Tetragonal Hf3TiMo4N4 from first principles

This crystal was modelled from HfMoN (P4/nmm) by replacing 25% of the Hf by Ti in an ordered pattern.

r2SCAN: meta-GGA DFT (our DFT code), gave the structure
HSE06: hybrid DFT (our DFT code), relaxed for itself
MACE-MPA-0: machine-learned potential, relaxed for itself

Computing times, on virtual CPUs of a shared AMD EPYC server
Method | k-points | One run
r2SCAN (our DFT code) | 8×8×8 | 2.3 min on 1 CPU
MVS (VASP) | 8×8×8 | not given
r2SCAN+D3(BJ)-ATM (our DFT code) | 8×8×8 | 91 s on 1 CPU
HSE06 (our DFT code) | 8×8×8 | 73 s on 16 CPUs
MACE-MPA-0 | n/a | under 1 s on 1 CPU
One run is the wall time to compute the 12-atom cell from scratch, at fixed geometry with those k-points, plus any analysis of its bands, orbitals and charges, which differs between methods.

HSE06 tends to make a metal's bands too wide and its moments too large, so a GGA is often nearer to measurement. The density of states is a broadened average over interpolated bands, and can be 20% or more from the value at the Fermi level itself.

The crystal is tetragonal (I4mm). Its primitive cell in extended XYZ format, in Å:
12
Lattice="-3.1569 3.1569 0 -3.1569 -3.1569 0 3.1569 0 7.7305" pbc="T T T"
N 1.578 0 6.723
N -1.578 0 6.746
N -3.157 -1.578 1.024
N -3.157 1.578 1.024
Mo 1.578 0 4.514
Mo -1.578 0 4.515
Mo -3.157 -1.578 3.181
Mo -3.157 1.578 3.181
Ti -4.735 0 1.187
Hf -1.578 0 1.209
Hf 0 1.578 6.54
Hf 0 -1.578 6.54

Property | r2SCAN | HSE06 | MACE-MPA-0
Formation energy (eV/atom) | −1.241 | −1.167 | −1.141
Volume per atom (Å³) | 12.84 | 12.72 | 12.88
Bulk modulus (GPa) | 266 | n/a | 271
Density of states within 0.4 eV of E_F (states/eV per atom) | 0.43 | 0.34 | n/a
Shear modulus (GPa) | 151 | n/a | 118
Debye temperature from elasticity (K) | 522 | n/a | 465

It has no band gap in r2SCAN. It has none in HSE06 either.

At 0 K, PBEsol in our DFT code finds no imaginary vibration at the zone centre. Its r2SCAN energy of mixing from HfMoN and TiMoN in the P4/nmm structure is +13 meV/atom.